Relaxed structures: Ac3O4I

In Ac3O4I, one I atom in 4 was replaced by Se or Te. All runs used one cell of 32 atoms, in which the atoms and the lattice relaxed.

Ac3O4I (P4/mmm), relaxed in r2SCAN:
{"group": "P4/mmm", "cell": {"a": 4.274, "c": 10.171}, "sites": [["Ac", "1a", 0, 0, 0], ["Ac", "2h", 0.5, 0.5, 0.2568], ["I", "1b", 0, 0, 0.5], ["O", "4i", 0, 0.5, 0.1515]]}

Ac3O4I (P4/mmm), relaxed in PBEsol:
{"group": "P4/mmm", "cell": {"a": 4.227, "c": 9.988}, "sites": [["Ac", "1a", 0, 0, 0], ["Ac", "2h", 0.5, 0.5, 0.2604], ["I", "1b", 0, 0, 0.5], ["O", "4i", 0, 0.5, 0.1527]]}

Ac3O4I (P4/mmm), relaxed in r2SCAN+D3(BJ)-ATM:
{"group": "P4/mmm", "cell": {"a": 4.263, "c": 10.087}, "sites": [["Ac", "1a", 0, 0, 0], ["Ac", "2h", 0.5, 0.5, 0.2588], ["I", "1b", 0, 0, 0.5], ["O", "4i", 0, 0.5, 0.1525]]}

Ac3O4I (P4/mmm), relaxed in HSE06:
{"group": "P4/mmm", "cell": {"a": 4.262, "c": 10.219}, "sites": [["Ac", "1a", 0, 0, 0], ["Ac", "2h", 0.5, 0.5, 0.2544], ["I", "1b", 0, 0, 0.5], ["O", "4i", 0, 0.5, 0.1505]]}

Ac3O4I (P4/mmm), relaxed in HSE12:
{"group": "P4/mmm", "cell": {"a": 4.258, "c": 10.2}, "sites": [["Ac", "1a", 0, 0, 0], ["Ac", "2h", 0.5, 0.5, 0.2546], ["I", "1b", 0, 0, 0.5], ["O", "4i", 0, 0.5, 0.1506]]}

Se substituting for I in Ac3O4I (P4/mmm), 1 in 4, spin-polarized, relaxed in r2SCAN:
{"group": "I4/mmm", "cell": {"a": 8.5, "c": 20.152}, "sites": [["Ac", "4d", 0, 0.5, 0.25], ["Ac", "4e", 0, 0, 0.253], ["Ac", "16m", 0.2464, 0.2464, 0.1187], ["I", "2b", 0, 0, 0.5], ["I", "4c", 0, 0.5, 0], ["O", "16n", 0, 0.2492, 0.1757], ["O", "16n", 0, 0.2515, 0.329], ["Se", "2a", 0, 0, 0]]}

Se substituting for I in Ac3O4I (P4/mmm), 1 in 4, spin-polarized, relaxed in PBEsol:
{"group": "I4/mmm", "cell": {"a": 8.404, "c": 19.775}, "sites": [["Ac", "4d", 0, 0.5, 0.25], ["Ac", "4e", 0, 0, 0.2533], ["Ac", "16m", 0.246, 0.246, 0.1167], ["I", "2b", 0, 0, 0.5], ["I", "4c", 0, 0.5, 0], ["O", "16n", 0, 0.249, 0.1754], ["O", "16n", 0, 0.2517, 0.3299], ["Se", "2a", 0, 0, 0]]}

Se substituting for I in Ac3O4I (P4/mmm), 1 in 4, spin-polarized, relaxed in r2SCAN+D3(BJ)-ATM:
{"group": "I4/mmm", "cell": {"a": 8.477, "c": 19.981}, "sites": [["Ac", "4d", 0, 0.5, 0.25], ["Ac", "4e", 0, 0, 0.2532], ["Ac", "16m", 0.2461, 0.2461, 0.1176], ["I", "2b", 0, 0, 0.5], ["I", "4c", 0, 0.5, 0], ["O", "16n", 0, 0.2491, 0.1755], ["O", "16n", 0, 0.2516, 0.3297], ["Se", "2a", 0, 0, 0]]}

Se substituting for I in Ac3O4I (P4/mmm), 1 in 4, spin-polarized, relaxed in HSE06:
{"group": "I4/mmm", "cell": {"a": 8.489, "c": 20.335}, "sites": [["Ac", "4d", 0, 0.5, 0.25], ["Ac", "4e", 0, 0, 0.2517], ["Ac", "16m", 0.2479, 0.2479, 0.1214], ["I", "2b", 0, 0, 0.5], ["I", "4c", 0, 0.5, 0], ["O", "16n", 0, 0.2497, 0.1757], ["O", "16n", 0, 0.2508, 0.3272], ["Se", "2a", 0, 0, 0]]}

Se substituting for I in Ac3O4I (P4/mmm), 1 in 4, spin-polarized, relaxed in HSE12:
{"group": "I4/mmm", "cell": {"a": 8.482, "c": 20.33}, "sites": [["Ac", "4d", 0, 0.5, 0.25], ["Ac", "4e", 0, 0, 0.2516], ["Ac", "16m", 0.248, 0.248, 0.1215], ["I", "2b", 0, 0, 0.5], ["I", "4c", 0, 0.5, 0], ["O", "16n", 0, 0.2497, 0.1757], ["O", "16n", 0, 0.2507, 0.3272], ["Se", "2a", 0, 0, 0]]}

Te substituting for I in Ac3O4I (P4/mmm), 1 in 4, spin-polarized, relaxed in r2SCAN:
{"group": "I4/mmm", "cell": {"a": 8.522, "c": 20.345}, "sites": [["Ac", "4d", 0, 0.5, 0.25], ["Ac", "4e", 0, 0, 0.2518], ["Ac", "16m", 0.2477, 0.2477, 0.1205], ["I", "2b", 0, 0, 0.5], ["I", "4c", 0, 0.5, 0], ["O", "16n", 0, 0.2497, 0.1758], ["O", "16n", 0, 0.2508, 0.3274], ["Te", "2a", 0, 0, 0]]}

Te substituting for I in Ac3O4I (P4/mmm), 1 in 4, spin-polarized, relaxed in PBEsol:
{"group": "I4/mmm", "cell": {"a": 8.428, "c": 19.962}, "sites": [["Ac", "4d", 0, 0.5, 0.25], ["Ac", "4e", 0, 0, 0.2517], ["Ac", "16m", 0.2477, 0.2477, 0.1186], ["I", "2b", 0, 0, 0.5], ["I", "4c", 0, 0.5, 0], ["O", "16n", 0, 0.2496, 0.1752], ["O", "16n", 0, 0.2509, 0.3281], ["Te", "2a", 0, 0, 0]]}

Te substituting for I in Ac3O4I (P4/mmm), 1 in 4, spin-polarized, relaxed in r2SCAN+D3(BJ)-ATM:
{"group": "I4/mmm", "cell": {"a": 8.5, "c": 20.178}, "sites": [["Ac", "4d", 0, 0.5, 0.25], ["Ac", "4e", 0, 0, 0.2518], ["Ac", "16m", 0.2477, 0.2477, 0.1195], ["I", "2b", 0, 0, 0.5], ["I", "4c", 0, 0.5, 0], ["O", "16n", 0, 0.2497, 0.1754], ["O", "16n", 0, 0.2509, 0.3279], ["Te", "2a", 0, 0, 0]]}

Te substituting for I in Ac3O4I (P4/mmm), 1 in 4, spin-polarized, relaxed in HSE06:
{"group": "I4/mmm", "cell": {"a": 8.503, "c": 20.511}, "sites": [["Ac", "4d", 0, 0.5, 0.25], ["Ac", "4e", 0, 0, 0.2511], ["Ac", "16m", 0.2486, 0.2486, 0.1227], ["I", "2b", 0, 0, 0.5], ["I", "4c", 0, 0.5, 0], ["O", "16n", 0, 0.25, 0.1761], ["O", "16n", 0, 0.2505, 0.3261], ["Te", "2a", 0, 0, 0]]}

Te substituting for I in Ac3O4I (P4/mmm), 1 in 4, spin-polarized, relaxed in HSE12:
{"group": "I4/mmm", "cell": {"a": 8.495, "c": 20.49}, "sites": [["Ac", "4d", 0, 0.5, 0.25], ["Ac", "4e", 0, 0, 0.2511], ["Ac", "16m", 0.2486, 0.2486, 0.1227], ["I", "2b", 0, 0, 0.5], ["I", "4c", 0, 0.5, 0], ["O", "16n", 0, 0.25, 0.1761], ["O", "16n", 0, 0.2504, 0.3261], ["Te", "2a", 0, 0, 0]]}
